RuCo3 (Cmmm)

RuCo3 was derived from IrCo3 (Cmmm; itself made from Co by substitution) by replacing Ir by Ru.

Method
PBE: plane-wave DFT (VASP), gave the structure
MACE-MPA-0: machine-learned potential, relaxed for itself

Computing times, on virtual CPUs of a shared server
Method | k-points | One run
PBE (VASP) | 10×10×15 | 3.5 min on 2 CPUs
MACE-MPA-0 | n/a | under 1 s on 1 CPU
One run is the wall time to compute the 4-atom cell from scratch, at fixed geometry with those k-points, plus any analysis of its bands, orbitals and charges, which differs between methods.

The density of states is a broadened average over interpolated bands, and can be 20% or more from the value at the Fermi level itself. The Fermi velocity is from interpolated bands, which at times puts it 10 to 20% too low. Bulk RuCo3 was computed with parallel spins. At its relaxed geometry under PBE, the lower of two antiparallel starts ends about 25 meV per magnetic atom higher, and no other order was tried.

Structure
The crystal is orthorhombic (Cmmm). Its primitive cell in POSCAR format:
RuCo3
1.0
2.5476 -3.6174 0
2.5476 3.6174 0
0 0 2.5407
Co Ru
3 1
Direct
0 0.5 0.5
0.5 0.5 0
0.5 0 0.5
0 0 0

Stability
At 0 K, MACE-MPA-0 finds no imaginary vibration in a supercell of 64 atoms. In PBE it is unstable against its elements.

Properties
Formation energy (eV/atom): PBE gives 0.153, MACE-MPA-0 gives 0.156
Spin moment per atom (μB): PBE gives 1.18
Volume per atom (Å³): PBE gives 11.71, MACE-MPA-0 gives 11.81
Bulk modulus (GPa): MACE-MPA-0 gives 212
Density of states at E_F (states/eV per atom): PBE gives 1.57
Mean Fermi velocity (10⁵ m/s): PBE gives 2.6

It has no band gap in PBE, and the states at the Fermi level are mainly Co d and Ru d.